Relaxed structures: GeBi2Sb2Te7

Biaxial strain was applied to GeBi2Sb2Te7 in the (0001) plane. Positive strain is tensile. The atoms and the rest of the lattice relaxed, so that the only stress is the imposed one.

GeBi2Sb2Te7 (P3m1), -3% biaxial strain in the (0001) plane, relaxed in rev-vdW-DF2 (VASP):
{"group": "P3m1", "cell": {"a": 4.216, "c": 24.622}, "sites": [["Bi", "1c", "2/3", "1/3", 0.6533], ["Bi", "1c", "2/3", "1/3", 0.9184], ["Ge", "1a", 0, 0, 0.4962], ["Sb", "1b", "1/3", "2/3", 0.0872], ["Sb", "1b", "1/3", "2/3", 0.344], ["Te", "1a", 0, 0, 0.0053], ["Te", "1a", 0, 0, 0.2727], ["Te", "1a", 0, 0, 0.7278], ["Te", "1b", "1/3", "2/3", 0.5656], ["Te", "1b", "1/3", "2/3", 0.8438], ["Te", "1c", "2/3", "1/3", 0.1587], ["Te", "1c", "2/3", "1/3", 0.4268]]}

GeBi2Sb2Te7 (P3m1), -1.5% biaxial strain in the (0001) plane, relaxed in rev-vdW-DF2 (VASP):
{"group": "P3m1", "cell": {"a": 4.281, "c": 24.216}, "sites": [["Bi", "1c", "2/3", "1/3", 0.6538], ["Bi", "1c", "2/3", "1/3", 0.9183], ["Ge", "1a", 0, 0, 0.4961], ["Sb", "1b", "1/3", "2/3", 0.0876], ["Sb", "1b", "1/3", "2/3", 0.3434], ["Te", "1a", 0, 0, 0.0054], ["Te", "1a", 0, 0, 0.272], ["Te", "1a", 0, 0, 0.7284], ["Te", "1b", "1/3", "2/3", 0.5659], ["Te", "1b", "1/3", "2/3", 0.8436], ["Te", "1c", "2/3", "1/3", 0.1591], ["Te", "1c", "2/3", "1/3", 0.4265]]}

GeBi2Sb2Te7 (P3m1), +1.5% biaxial strain in the (0001) plane, relaxed in rev-vdW-DF2 (VASP):
{"group": "P3m1", "cell": {"a": 4.411, "c": 23.436}, "sites": [["Bi", "1c", "2/3", "1/3", 0.6547], ["Bi", "1c", "2/3", "1/3", 0.9179], ["Ge", "1a", 0, 0, 0.496], ["Sb", "1b", "1/3", "2/3", 0.0882], ["Sb", "1b", "1/3", "2/3", 0.3423], ["Te", "1a", 0, 0, 0.0055], ["Te", "1a", 0, 0, 0.2709], ["Te", "1a", 0, 0, 0.7293], ["Te", "1b", "1/3", "2/3", 0.5665], ["Te", "1b", "1/3", "2/3", 0.8432], ["Te", "1c", "2/3", "1/3", 0.1597], ["Te", "1c", "2/3", "1/3", 0.4259]]}

GeBi2Sb2Te7 (P3m1), +3% biaxial strain in the (0001) plane, relaxed in rev-vdW-DF2 (VASP):
{"group": "P3m1", "cell": {"a": 4.477, "c": 23.054}, "sites": [["Bi", "1c", "2/3", "1/3", 0.6553], ["Bi", "1c", "2/3", "1/3", 0.9178], ["Ge", "1a", 0, 0, 0.4959], ["Sb", "1b", "1/3", "2/3", 0.0885], ["Sb", "1b", "1/3", "2/3", 0.3416], ["Te", "1a", 0, 0, 0.0055], ["Te", "1a", 0, 0, 0.2704], ["Te", "1a", 0, 0, 0.7297], ["Te", "1b", "1/3", "2/3", 0.5668], ["Te", "1b", "1/3", "2/3", 0.8432], ["Te", "1c", "2/3", "1/3", 0.1598], ["Te", "1c", "2/3", "1/3", 0.4256]]}

GeBi2Sb2Te7 (P3m1), +3% biaxial strain in the (0001) plane, other dimensions held, relaxed in rev-vdW-DF2 (VASP):
{"group": "P3m1", "cell": {"a": 4.477, "c": 23.822}, "sites": [["Bi", "1c", "2/3", "1/3", 0.6525], ["Bi", "1c", "2/3", "1/3", 0.9198], ["Ge", "1a", 0, 0, 0.4956], ["Sb", "1b", "1/3", "2/3", 0.0875], ["Sb", "1b", "1/3", "2/3", 0.3437], ["Te", "1a", 0, 0, 0.006], ["Te", "1a", 0, 0, 0.2741], ["Te", "1a", 0, 0, 0.7249], ["Te", "1b", "1/3", "2/3", 0.5654], ["Te", "1b", "1/3", "2/3", 0.8472], ["Te", "1c", "2/3", "1/3", 0.1572], ["Te", "1c", "2/3", "1/3", 0.4262]]}
